Relaxed structures: CdSe

In CdSe, one Cd atom in 16 was replaced by Cu or Ag. All runs used one cell of 32 atoms, in which the atoms and the lattice relaxed.

CdSe (Fm-3m), relaxed in r2SCAN+D3(BJ)-ATM:
{"group": "Fm-3m", "cell": {"a": 5.66}, "sites": [["Cd", "4a", 0, 0, 0], ["Se", "4b", 0, 0, 0.5]]}

Cu substituting for Cd in CdSe (Fm-3m), 1 in 16, relaxed in r2SCAN:
{"group": "I4/mmm", "cell": {"a": 11.301, "c": 11.431}, "sites": [["Cd", "2b", 0, 0, 0.5], ["Cd", "4c", 0, 0.5, 0], ["Cd", "8h", 0.249, 0.249, 0], ["Cd", "16n", 0, 0.2487, 0.2481], ["Cu", "2a", 0, 0, 0], ["Se", "4d", 0, 0.5, 0.25], ["Se", "4e", 0, 0, 0.2711], ["Se", "8f", 0.25, 0.25, 0.25], ["Se", "8i", 0, 0.2233, 0], ["Se", "8j", 0, 0.263, 0.5]]}

Cu substituting for Cd in CdSe (Fm-3m), 1 in 16, relaxed in PBEsol:
{"group": "I4/mmm", "cell": {"a": 11.192, "c": 11.306}, "sites": [["Cd", "2b", 0, 0, 0.5], ["Cd", "4c", 0, 0.5, 0], ["Cd", "8h", 0.2493, 0.2493, 0], ["Cd", "16n", 0, 0.2489, 0.2482], ["Cu", "2a", 0, 0, 0], ["Se", "4d", 0, 0.5, 0.25], ["Se", "4e", 0, 0, 0.2707], ["Se", "8f", 0.25, 0.25, 0.25], ["Se", "8i", 0, 0.2199, 0], ["Se", "8j", 0, 0.2632, 0.5]]}

Cu substituting for Cd in CdSe (Fm-3m), 1 in 16, relaxed in r2SCAN+D3(BJ)-ATM:
{"group": "I4/mmm", "cell": {"a": 11.247, "c": 11.374}, "sites": [["Cd", "2b", 0, 0, 0.5], ["Cd", "4c", 0, 0.5, 0], ["Cd", "8h", 0.2492, 0.2492, 0], ["Cd", "16n", 0, 0.2487, 0.2481], ["Cu", "2a", 0, 0, 0], ["Se", "4d", 0, 0.5, 0.25], ["Se", "4e", 0, 0, 0.2698], ["Se", "8f", 0.25, 0.25, 0.25], ["Se", "8i", 0, 0.2241, 0], ["Se", "8j", 0, 0.2622, 0.5]]}

Ag substituting for Cd in CdSe (Fm-3m), 1 in 16, relaxed in r2SCAN:
{"group": "Im-3m", "cell": {"a": 11.353}, "sites": [["Ag", "2a", 0, 0, 0], ["Cd", "6b", 0, 0, 0.5], ["Cd", "24h", 0, 0.2494, 0.2494], ["Se", "8c", 0.25, 0.25, 0.25], ["Se", "12d", 0, 0.25, 0.5], ["Se", "12e", 0, 0, 0.2517]]}

Ag substituting for Cd in CdSe (Fm-3m), 1 in 16, relaxed in PBEsol:
{"group": "Im-3m", "cell": {"a": 11.23}, "sites": [["Ag", "2a", 0, 0, 0], ["Cd", "6b", 0, 0, 0.5], ["Cd", "24h", 0, 0.2494, 0.2494], ["Se", "8c", 0.25, 0.25, 0.25], ["Se", "12d", 0, 0.25, 0.5], ["Se", "12e", 0, 0, 0.25]]}

Ag substituting for Cd in CdSe (Fm-3m), 1 in 16, relaxed in r2SCAN+D3(BJ)-ATM:
{"group": "Im-3m", "cell": {"a": 11.301}, "sites": [["Ag", "2a", 0, 0, 0], ["Cd", "6b", 0, 0, 0.5], ["Cd", "24h", 0, 0.2494, 0.2494], ["Se", "8c", 0.25, 0.25, 0.25], ["Se", "12d", 0, 0.25, 0.5], ["Se", "12e", 0, 0, 0.2514]]}
